Relaxed structures: Ba2SnPbO6

Biaxial strain was applied to Ba2SnPbO6 in the (100) plane. Positive strain is tensile. The atoms and the rest of the lattice relaxed, so that the only stress is the imposed one.

Ba2SnPbO6 (P4/mmm), -1% biaxial strain in the (100) plane, relaxed in PBEsol (GPAW):
{"group": "Pmmm", "cell": {"a": 4.159, "b": 4.225, "c": 8.327}, "sites": [["Ba", "2t", 0.5, 0.5, 0.2448], ["O", "1b", 0.5, 0, 0], ["O", "1d", 0.5, 0, 0.5], ["O", "1e", 0, 0.5, 0], ["O", "1g", 0, 0.5, 0.5], ["O", "2q", 0, 0, 0.2421], ["Pb", "1c", 0, 0, 0.5], ["Sn", "1a", 0, 0, 0]]}

Ba2SnPbO6 (P4/mmm), -2% biaxial strain in the (100) plane, relaxed in PBEsol (GPAW):
{"group": "Pmmm", "cell": {"a": 4.117, "b": 4.25, "c": 8.242}, "sites": [["Ba", "2t", 0.5, 0.5, 0.2452], ["O", "1b", 0.5, 0, 0], ["O", "1d", 0.5, 0, 0.5], ["O", "1e", 0, 0.5, 0], ["O", "1g", 0, 0.5, 0.5], ["O", "2q", 0, 0, 0.2424], ["Pb", "1c", 0, 0, 0.5], ["Sn", "1a", 0, 0, 0]]}

Ba2SnPbO6 (P4/mmm), -3% biaxial strain in the (100) plane, relaxed in PBEsol (GPAW):
{"group": "Pmmm", "cell": {"a": 4.075, "b": 4.278, "c": 8.158}, "sites": [["Ba", "2t", 0.5, 0.5, 0.2455], ["O", "1b", 0.5, 0, 0], ["O", "1d", 0.5, 0, 0.5], ["O", "1e", 0, 0.5, 0], ["O", "1g", 0, 0.5, 0.5], ["O", "2q", 0, 0, 0.2428], ["Pb", "1c", 0, 0, 0.5], ["Sn", "1a", 0, 0, 0]]}

Ba2SnPbO6 (P4/mmm), -3% biaxial strain in the (100) plane, other dimensions held, relaxed in PBEsol (GPAW):
{"group": "Pmmm", "cell": {"a": 4.075, "b": 4.201, "c": 8.158}, "sites": [["Ba", "2t", 0.5, 0.5, 0.2455], ["O", "1b", 0.5, 0, 0], ["O", "1d", 0.5, 0, 0.5], ["O", "1e", 0, 0.5, 0], ["O", "1g", 0, 0.5, 0.5], ["O", "2q", 0, 0, 0.2428], ["Pb", "1c", 0, 0, 0.5], ["Sn", "1a", 0, 0, 0]]}
